Relaxed structures: FeAs2

Films of FeAs2 with (010) faces were cut to different thicknesses. Each has the bulk's composition, and bare surfaces. The in-plane lattice was held at the bulk's, and all atoms relaxed.

The (010) surface of FeAs2 (Pnnm), 9.0 Å film, relaxed in PBE (VASP) (doubtful):
9
Lattice="2.8856 0 0 0 5.3067 0 0 0 20.6688" pbc="T T F"
As 1.443 3.683 6.427
Fe 0 5.269 7.468
As 1.443 1.737 8.124
As 0 4.333 9.515
Fe 1.443 2.653 10.334
As 0 0.973 11.154
As 1.443 3.57 12.545
Fe 0 0.038 13.201
As 1.443 1.623 14.242

The (010) surface of FeAs2 (Pnnm), 12.0 Å film, relaxed in PBE (VASP) (doubtful):
12
Lattice="2.8856 0 0 0 5.3067 0 0 0 23.6689" pbc="T T F"
As 1.443 3.661 6.436
Fe 0 5.254 7.463
As 1.443 1.722 8.133
As 0 4.337 9.518
Fe 1.443 2.644 10.342
As 0 0.955 11.166
As 1.443 3.609 12.503
Fe 0 5.298 13.327
As 1.443 1.683 14.15
As 0 4.375 15.536
Fe 1.443 2.601 16.206
As 0 1.007 17.233

The (010) surface of FeAs2 (Pnnm), 15.0 Å film, relaxed in PBE (VASP) (doubtful):
15
Lattice="2.8856 0 0 0 5.3067 0 0 0 26.669" pbc="T T F"
As 1.443 3.668 6.437
Fe 0 5.263 7.466
As 1.443 1.73 8.135
As 0 4.349 9.522
Fe 1.443 2.657 10.337
As 0 0.969 11.175
As 1.443 3.603 12.505
Fe 0 0 13.334
As 1.443 1.704 14.164
As 0 4.338 15.494
Fe 1.443 2.65 16.332
As 0 0.957 17.147
As 1.443 3.577 18.534
Fe 0 0.043 19.203
As 1.443 1.638 20.232

The (010) surface of FeAs2 (Pnnm), 18.0 Å film, relaxed in PBE (VASP) (doubtful):
18
Lattice="2.8856 0 0 0 5.3067 0 0 0 29.6691" pbc="T T F"
As 1.443 3.663 6.441
Fe 0 5.257 7.468
As 1.443 1.723 8.138
As 0 4.344 9.524
Fe 1.443 2.65 10.34
As 0 0.964 11.177
As 1.443 3.594 12.509
Fe 0 5.298 13.332
As 1.443 1.694 14.173
As 0 4.348 15.496
Fe 1.443 2.645 16.337
As 0 0.941 17.16
As 1.443 3.617 18.492
Fe 0 5.303 19.329
As 1.443 1.69 20.145
As 0 4.376 21.531
Fe 1.443 2.604 22.201
As 0 1.009 23.228
